Trigonal CoPdMnNi from first principles

CoPdMnNi was derived from CoPdNi2 (R-3m) by making a 3 + 3 superlattice of Ni and Mn (0001) planes.

How was it computed?
The DFT code relaxed the cell in PBEsol, with the DFT code's soft PAW datasets, plane waves to 420 eV, Gaussian smearing of 0.1 eV. A copy was also relaxed with the machine-learned potential SevenNet-l3i5 and r2SCAN.

Computing times, on virtual CPUs of a shared AMD EPYC server
Method | k-points | One run
PBEsol | 13×13×1 | 2.5 min on 1 CPU
r2SCAN | 13×13×1 | 2.3 min on 1 CPU
SevenNet-l3i5 | n/a | under 1 s on 1 CPU
One run is the wall time to compute the 12-atom cell from scratch, at fixed geometry with those k-points, plus any analysis of its bands, orbitals and charges, which differs between methods.

The formation energy's elemental references include antiferromagnetic fcc Mn. The density of states is a broadened average over interpolated bands, and can be 20% or more from the value at the Fermi level itself. The spins were started parallel, and another order may lie lower.

Where are the atoms?
The crystal is trigonal, P3m1 (No. 156), with a = 2.552 Å, c = 24.679 Å. Its sites are Co 1a (0, 0, 0.9997), 1b (1/3, 2/3, 0.6664), 1c (2/3, 1/3, 0.3326); Mn 1a (0, 0, 0.2549), 1c (2/3, 1/3, 0.5890), 1b (1/3, 2/3, 0.4116); Ni 1b (1/3, 2/3, 0.9217), 1c (2/3, 1/3, 0.0783), 1a (0, 0, 0.7454); Pd 1b (1/3, 2/3, 0.1670), 1c (2/3, 1/3, 0.8334), 1a (0, 0, 0.5001).

What does the calculation predict?
Property | Method and value
Formation energy (eV/atom) | SevenNet-l3i5 gives 0.104
Spin moment per atom (μB) | r2SCAN gives 1.69
Volume per atom (Å³) | SevenNet-l3i5 gives 12.18
Bulk modulus (GPa) | SevenNet-l3i5 gives 250
Density of states within 0.4 eV of E_F (states/eV per atom) | r2SCAN gives 0.85

What is known of its stability?
At 0 K, PBEsol finds no imaginary vibration at the zone centre. In PBEsol it is unstable against its elements.